Relaxed structures: Ca4Pt3Ag

One point defect at a time was put into Ca4Pt3Ag: Ca-on-Ag antisite; Ca-on-Pt antisite (8-fold site). The perfect cell has 32 atoms. Its lattice was held, and the atoms relaxed.

A neutral Ca-on-Ag antisite in Ca4Pt3Ag (R-3m), 32-atom cell, relaxed in r2SCAN:
{"group": "R-3m", "cell": {"a": 9.933, "c": 24.348}, "sites": [["Ag", "9e", 0, 0.5, 0], ["Ca", "3a", 0, 0, 0], ["Ca", "6c", 0, 0, 0.1335], ["Ca", "6c", 0, 0, 0.3798], ["Ca", "18h", 0.0024, 0.5012, 0.1296], ["Ca", "18h", 0.0141, 0.5071, 0.3809], ["Pt", "3b", 0, 0, 0.5], ["Pt", "6c", 0, 0, 0.2534], ["Pt", "9d", 0, 0.5, 0.5], ["Pt", "18h", 0.0131, 0.5066, 0.7431]]}

A neutral Ca-on-Ag antisite in Ca4Pt3Ag (R-3m), 32-atom cell, relaxed in PBEsol:
{"group": "R-3m", "cell": {"a": 9.834, "c": 24.094}, "sites": [["Ag", "9e", 0, 0.5, 0], ["Ca", "3a", 0, 0, 0], ["Ca", "6c", 0, 0, 0.1333], ["Ca", "6c", 0, 0, 0.3795], ["Ca", "18h", 0.0025, 0.5012, 0.1292], ["Ca", "18h", 0.0139, 0.507, 0.3805], ["Pt", "3b", 0, 0, 0.5], ["Pt", "6c", 0, 0, 0.2529], ["Pt", "9d", 0, 0.5, 0.5], ["Pt", "18h", 0.0116, 0.5058, 0.744]]}

A neutral Ca-on-Pt antisite (8-fold site) in Ca4Pt3Ag (R-3m), 32-atom cell, relaxed in r2SCAN:
{"group": "R-3m", "cell": {"a": 9.933, "c": 24.348}, "sites": [["Ag", "3b", 0, 0, 0.5], ["Ag", "9d", 0, 0.5, 0.5], ["Ca", "3a", 0, 0, 0], ["Ca", "6c", 0, 0, 0.1304], ["Ca", "6c", 0, 0, 0.3734], ["Ca", "18h", 0.0051, 0.5026, 0.1213], ["Ca", "18h", 0.0221, 0.511, 0.3739], ["Pt", "6c", 0, 0, 0.2471], ["Pt", "9e", 0, 0.5, 0], ["Pt", "18h", 0.0192, 0.5096, 0.7486]]}

A neutral Ca-on-Pt antisite (8-fold site) in Ca4Pt3Ag (R-3m), 32-atom cell, relaxed in PBEsol:
{"group": "R-3m", "cell": {"a": 9.834, "c": 24.094}, "sites": [["Ag", "3b", 0, 0, 0.5], ["Ag", "9d", 0, 0.5, 0.5], ["Ca", "3a", 0, 0, 0], ["Ca", "6c", 0, 0, 0.1303], ["Ca", "6c", 0, 0, 0.3735], ["Ca", "18h", 0.0046, 0.5023, 0.1216], ["Ca", "18h", 0.0214, 0.5107, 0.3741], ["Pt", "6c", 0, 0, 0.2475], ["Pt", "9e", 0, 0.5, 0], ["Pt", "18h", 0.0168, 0.5084, 0.7488]]}
